Relaxed structures: Ir2SbAsS2

Shear strain was applied to Ir2SbAsS2 between [100] and [010]. The strain is the decrease of the right angle between them, in hundredths of a radian. Only the atoms relaxed in the strained cells.

Ir2SbAsS2 (P21), +2.25% shear strain between [100] and [010], relaxed in HSE06 (VASP):
12
Lattice="-0.1328 -0.0016 5.9207 -5.9131 -0.0665 -0.0099 -0.0665 -5.9138 -0.0001" pbc="T T T"
Ir -3.074 -2.951 -0.006
Ir -0.014 -0.061 0.097
As -3.727 -5.252 0.694
S -5.271 -2.331 0.711
S -0.809 -5.224 2.242
As -2.348 -2.287 2.252
Ir -5.994 -3.083 2.854
Ir -3.011 -5.907 2.958
S -3.732 -3.657 3.587
Sb -5.272 -0.777 3.668
Sb -0.874 -3.67 5.197
S -2.416 -0.692 5.289

Ir2SbAsS2 (P21), +2.25% shear strain between [100] and [010], relaxed in PBEsol (VASP):
12
Lattice="-0.1436 -0.0016 5.9139 -5.9077 -0.0665 0.0009 -0.0665 -5.9076 0" pbc="T T T"
Ir -0.023 -0.07 0.108
As -3.736 -5.233 0.709
S -5.261 -2.323 0.726
S -0.819 -5.213 2.235
As -2.34 -2.272 2.243
Ir -5.986 -3.089 2.85
Ir -3.001 -5.891 2.969
S -3.746 -3.664 3.6
Sb -5.261 -0.785 3.686
Sb -0.894 -3.674 5.181
S -2.412 -0.701 5.276
Ir -3.226 -2.94 5.905

Ir2SbAsS2 (P21), +2.25% shear strain between [100] and [010], relaxed in r2SCAN (VASP):
12
Lattice="-0.1349 -0.0016 5.9576 -5.949 -0.0669 -0.0088 -0.0669 -5.9497 -0.0001" pbc="T T T"
Ir -3.089 -2.976 0.005
Ir -0.005 -0.055 0.094
As -3.752 -5.282 0.701
S -5.3 -2.342 0.72
S -0.816 -5.253 2.253
As -2.36 -2.297 2.263
Ir -6.04 -3.095 2.877
Ir -3.035 -5.949 2.967
S -3.763 -3.686 3.614
Sb -5.304 -0.781 3.692
Sb -0.882 -3.692 5.23
S -2.425 -0.701 5.317

Ir2SbAsS2 (P21), +4.5% shear strain between [100] and [010], relaxed in HSE06 (VASP):
12
Lattice="-0.1328 -0.0032 5.9207 -5.9131 -0.1331 -0.0099 -0.133 -5.9138 -0.0002" pbc="T T T"
Ir -3.111 -2.987 -0.005
Ir -0.012 -0.061 0.098
As -3.792 -5.291 0.692
S -5.305 -2.397 0.713
S -0.875 -5.226 2.243
As -2.38 -2.317 2.249
Ir -6.025 -3.148 2.854
Ir -3.08 -5.941 2.958
S -3.766 -3.695 3.59
Sb -5.272 -0.842 3.666
Sb -0.907 -3.672 5.194
S -2.417 -0.721 5.289

Ir2SbAsS2 (P21), +4.5% shear strain between [100] and [010], relaxed in PBEsol (VASP):
12
Lattice="-0.1436 -0.0032 5.9139 -5.9077 -0.1329 0.0009 -0.1329 -5.9076 0" pbc="T T T"
Ir -0.022 -0.07 0.108
As -3.8 -5.272 0.708
S -5.295 -2.389 0.728
S -0.884 -5.216 2.236
As -2.372 -2.302 2.24
Ir -6.018 -3.155 2.851
Ir -3.07 -5.925 2.97
S -3.78 -3.703 3.604
Sb -5.261 -0.851 3.684
Sb -0.927 -3.675 5.178
S -2.413 -0.729 5.277
Ir -3.263 -2.977 5.905

Ir2SbAsS2 (P21), +4.5% shear strain between [100] and [010], relaxed in r2SCAN (VASP):
12
Lattice="-0.1349 -0.0032 5.9576 -5.949 -0.1339 -0.0088 -0.1339 -5.9497 -0.0002" pbc="T T T"
Ir -3.126 -3.012 0.005
Ir -5.951 -0.188 0.085
As -3.815 -5.321 0.699
S -5.335 -2.408 0.722
S -0.882 -5.256 2.254
As -2.391 -2.327 2.26
Ir -6.071 -3.161 2.878
Ir -3.105 -5.983 2.968
S -3.798 -3.725 3.618
Sb -5.304 -0.848 3.691
Sb -0.916 -3.694 5.227
S -2.427 -0.729 5.318

Ir2SbAsS2 (P21), +6.75% shear strain between [100] and [010], relaxed in HSE06 (VASP):
12
Lattice="-0.1328 -0.0048 5.9207 -5.9131 -0.1996 -0.0099 -0.1996 -5.9138 -0.0003" pbc="T T T"
Ir -3.147 -3.023 -0.004
Ir -0.009 -0.06 0.098
As -3.856 -5.329 0.691
S -5.339 -2.463 0.716
S -0.94 -5.228 2.243
As -2.411 -2.348 2.246
Ir -6.056 -3.213 2.855
Ir -3.15 -5.976 2.959
S -3.8 -3.733 3.594
Sb -5.273 -0.907 3.664
Sb -0.94 -3.673 5.191
S -2.419 -0.75 5.289

Ir2SbAsS2 (P21), +6.75% shear strain between [100] and [010], relaxed in PBEsol (VASP):
12
Lattice="-0.1436 -0.0048 5.9139 -5.9077 -0.1994 0.0009 -0.1994 -5.9076 0" pbc="T T T"
Ir -0.021 -0.069 0.109
As -3.865 -5.311 0.707
S -5.33 -2.455 0.731
S -0.95 -5.218 2.236
As -2.403 -2.333 2.236
Ir -6.049 -3.22 2.851
Ir -3.139 -5.96 2.971
S -3.813 -3.741 3.608
Sb -5.261 -0.917 3.682
Sb -0.96 -3.676 5.174
S -2.414 -0.757 5.277
Ir -3.299 -3.015 5.906

Ir2SbAsS2 (P21), +6.75% shear strain between [100] and [010], relaxed in r2SCAN (VASP):
12
Lattice="-0.1349 -0.0048 5.9576 -5.949 -0.2008 -0.0088 -0.2008 -5.9497 -0.0003" pbc="T T T"
Ir -3.164 -3.049 0.006
Ir -5.949 -0.255 0.086
As -3.88 -5.361 0.699
S -5.369 -2.474 0.725
S -0.947 -5.259 2.253
As -2.422 -2.357 2.256
Ir -6.102 -3.226 2.879
Ir -3.175 -6.018 2.969
S -3.832 -3.764 3.623
Sb -5.305 -0.913 3.689
Sb -0.95 -3.695 5.224
S -2.429 -0.756 5.317
